Crystal record: Co4ZnGaN2 (P-6m2)

Co4ZnGaN2 was modelled from Mn4ZnGaN2 (P-6m2) by replacing Mn by Co.

Method
The geometry is from r2SCAN (our DFT code, 500 eV cutoff) under symmetry constraints. Values from the hybrid HSE06 (our DFT code), PBEsol (VASP) and the machine-learned potential PET-OMat-S follow a separate relaxation.

Computing times, on virtual CPUs of a shared AMD EPYC server
Method | k-points | One run
r2SCAN (our DFT code) | 16×16×3 | 75 s on 1 CPU
PBEsol (VASP) | 16×16×3 | not given
r2SCAN+rVV10 (our DFT code) | 16×16×3 | 40 s on 1 CPU
HSE06 (our DFT code) | 13×13×3 | 2 min on 6 CPUs
PET-OMat-S | n/a | 1.2 s on 1 CPU
PBEsol+DMFT (w2dynamics) | 24×24×4 | not given
One run is the wall time to compute the 8-atom cell from scratch, at fixed geometry with those k-points, plus any analysis of its bands, orbitals and charges, which differs between methods. DMFT's k-points and times are for primitive cells, which can have fewer atoms, and one run covers its bands and all the iterations of its loop.

The properties listed below are for a state with no moment on Co. HSE06 tends to make a metal's bands too wide and its moments too large, so a GGA is often nearer to measurement. The density of states is a broadened average over interpolated bands, and can be 20% or more from the value at the Fermi level itself.

Structure
The crystal is hexagonal (P-6m2). Its primitive cell in extended XYZ format, in Å:
8
Lattice="2.7456 0 0 -1.3728 2.3777 0 0 0 12.3026" pbc="T T T"
N 1.373 0.793 3.076
N 1.373 0.793 9.226
Co 0 0 4.167
Co 0 0 8.136
Co 0 1.585 2.038
Co 0 1.585 10.265
Zn 0 0 0
Ga 0 1.585 6.151

Stability
At 0 K, PET-OMat-S finds no imaginary vibration in a supercell of 32 atoms. In r2SCAN it is unstable against its elements.

Properties
Method | Formation energy (eV/atom) | Volume per atom (Å³) | Bulk modulus (GPa) | Density of states at E_F (states/eV per atom)
r2SCAN | 0.060 | 10.04 | n/a | 0.43
HSE06 | 0.239 | 10.01 | n/a | 0.19
PBEsol | −0.105 | 9.94 | n/a | 0.51
PET-OMat-S | −0.040 | 10.40 | 186 | n/a

It has no band gap in r2SCAN, and the states at the Fermi level are mainly Co d. It has none in HSE06 either. Dynamical mean-field theory (PBEsol+DMFT in w2dynamics; U = 8.1 eV and J = 0.88 eV on Co d; a static U of 6 eV on N p) describes the paramagnet at 600 K. Such results depend on U and J, and some true Mott insulators stay metals. The paramagnet is a Fermi liquid. It has a mass enhancement of 1.3 and no large unscreened d moment.